YFeO3 (P4mm)

YFeO3 was derived from LaFeO3 (R-3c) by replacing La by Sc, then replacing Sc by Y, then relaxing it anew from a structure of space group P4mm.

Method
VASP relaxed the cell in r2SCAN, with PBE PAW potentials (O, Fe, Y_sv), a 520 eV cutoff, Gaussian smearing of 0.1 eV. That geometry also served for the hybrid HSE06 (VASP). A copy was also relaxed with PBEsol (VASP).

Computing times, on virtual CPUs of a shared Intel Xeon server
Method | k-points | One run
r2SCAN (VASP) | 11×11×9 | not given
r2SCAN (GPAW) | 11×11×9 | 2 min on 8 CPUs
PBEsol (VASP) | 11×11×9 | not given
HSE06 (VASP) | 6×6×5 | not given
PBEsol+DMFT (w2dynamics) | 10×10×8 | not given
One run is the wall time to compute the 5-atom cell from scratch, at fixed geometry with those k-points, plus any analysis of its bands, orbitals and charges, which differs between methods. DMFT's k-points and times are for primitive cells, which can have fewer atoms, and one run covers its bands and all the iterations of its loop.

A machine-learned potential finds that this structure, once disturbed, distorts and gains at least 56 meV per atom. Bulk YFeO3 (P4mm) was computed with parallel spins. At its relaxed geometry under PBEsol, the lower of two antiparallel starts ends about 385 meV per magnetic atom lower, so the moment, gap and stability given are not the ground state's.

Structure
The crystal is tetragonal (P4mm). Its primitive cell in POSCAR format:
YFeO3
1.0
3.6578 0 0
0 3.6578 0
0 0 4.8117
O Fe Y
3 1 1
Direct
0.5 0.5 0.8501
0.5 0 0.3142
0 0.5 0.3142
0.5 0.5 0.4659
0 0 0.046

Properties
Property | Method and value
Band gap (eV) | r2SCAN gives 0.48, HSE06 gives 2.47, PBEsol gives 0.00
Formation energy (eV/atom) | r2SCAN gives −2.625, PBEsol gives −2.295
Spin moment per atom (μB) | r2SCAN gives 1.00, HSE06 gives 1.00, PBEsol gives 0.88
Volume per atom (Å³) | r2SCAN gives 12.88, PBEsol gives 12.37

In r2SCAN the valence edge is mainly O p and Fe d; the conduction edge is mainly Fe d. Dynamical mean-field theory (PBEsol+DMFT in w2dynamics; U = 7.2 eV and J = 0.82 eV on Fe d; a static U of 8 eV on O p) describes the paramagnet at 600 K. Such results depend on U and J, and a gap is typically 0.6 eV off. The paramagnet is an insulator, whose states are 54% Fe d just below the gap and 64% just above. It has a gap of about 3.0 eV and unscreened d moments of up to 4.7 μB.

Experiment
A sample of this composition has been made, with a cell that fits Pnma (Singh et al., 2019).

Stability
At 0 K, the machine-learned potential MACE-MPA-0 finds it unstable, with imaginary vibration at the zone centre (down to 80i cm⁻¹). In r2SCAN another structure, of space group Imma, lies 106 meV/atom lower.